Relaxed structures: AlBN2

In AlBN2, every B atom was replaced by P, Ga or In. Each began in the structure of AlBN2, and the atoms and the lattice relaxed within its symmetry.

AlBN2 (Amm2), unstable to distortion according to a learned potential, relaxed in PBE+D3(BJ) (VASP):
{"group": "Amm2", "cell": {"a": 5.994, "b": 2.768, "c": 15.033}, "sites": [["Al", "2a", 0, 0, 0.0011], ["Al", "2a", 0, 0, 0.3179], ["Al", "2b", 0.5, 0, 0.8941], ["B", "2a", 0, 0, 0.6595], ["B", "2b", 0.5, 0, 0.2165], ["B", "2b", 0.5, 0, 0.5681], ["N", "2a", 0, 0, 0.2025], ["N", "2a", 0, 0, 0.5671], ["N", "2a", 0, 0, 0.8859], ["N", "2b", 0.5, 0, 0.1176], ["N", "2b", 0.5, 0, 0.4696], ["N", "2b", 0.5, 0, 0.7669]]}

AlGaN2 (Amm2), unstable to distortion according to a learned potential, relaxed in PBE+D3(BJ) (VASP):
{"group": "Amm2", "cell": {"a": 5.706, "b": 3.183, "c": 16.506}, "sites": [["Al", "2a", 0, 0, 0.0002], ["Al", "2a", 0, 0, 0.6646], ["Al", "2b", 0.5, 0, 0.111], ["Ga", "2a", 0, 0, 0.3336], ["Ga", "2b", 0.5, 0, 0.4464], ["Ga", "2b", 0.5, 0, 0.7771], ["N", "2a", 0, 0, 0.1104], ["N", "2a", 0, 0, 0.4468], ["N", "2a", 0, 0, 0.7749], ["N", "2b", 0.5, 0, 0.2198], ["N", "2b", 0.5, 0, 0.5591], ["N", "2b", 0.5, 0, 0.8895]]}

AlInN2 (Amm2), unstable to distortion according to a learned potential, relaxed in PBE+D3(BJ) (VASP):
{"group": "Amm2", "cell": {"a": 5.559, "b": 3.323, "c": 17.902}, "sites": [["Al", "2a", 0, 0, 0.0097], ["Al", "2a", 0, 0, 0.6632], ["Al", "2b", 0.5, 0, 0.1079], ["In", "2a", 0, 0, 0.339], ["In", "2b", 0.5, 0, 0.4504], ["In", "2b", 0.5, 0, 0.7693], ["N", "2a", 0, 0, 0.1124], ["N", "2a", 0, 0, 0.4594], ["N", "2a", 0, 0, 0.7674], ["N", "2b", 0.5, 0, 0.206], ["N", "2b", 0.5, 0, 0.5651], ["N", "2b", 0.5, 0, 0.8836]]}

AlPN2 (Amm2), held on the lattice of AlBN2, relaxed in PBE+D3(BJ) (VASP):
{"group": "Amm2", "cell": {"a": 5.994, "b": 2.768, "c": 15.033}, "sites": [["Al", "2a", 0, 0, 0.2775], ["Al", "2a", 0, 0, 0.9467], ["Al", "2b", 0.5, 0, 0.9393], ["N", "2a", 0, 0, 0.1632], ["N", "2a", 0, 0, 0.5109], ["N", "2a", 0, 0, 0.8374], ["N", "2b", 0.5, 0, 0.1658], ["N", "2b", 0.5, 0, 0.5042], ["N", "2b", 0.5, 0, 0.8264], ["P", "2a", 0, 0, 0.6129], ["P", "2b", 0.5, 0, 0.2738], ["P", "2b", 0.5, 0, 0.6088]]}
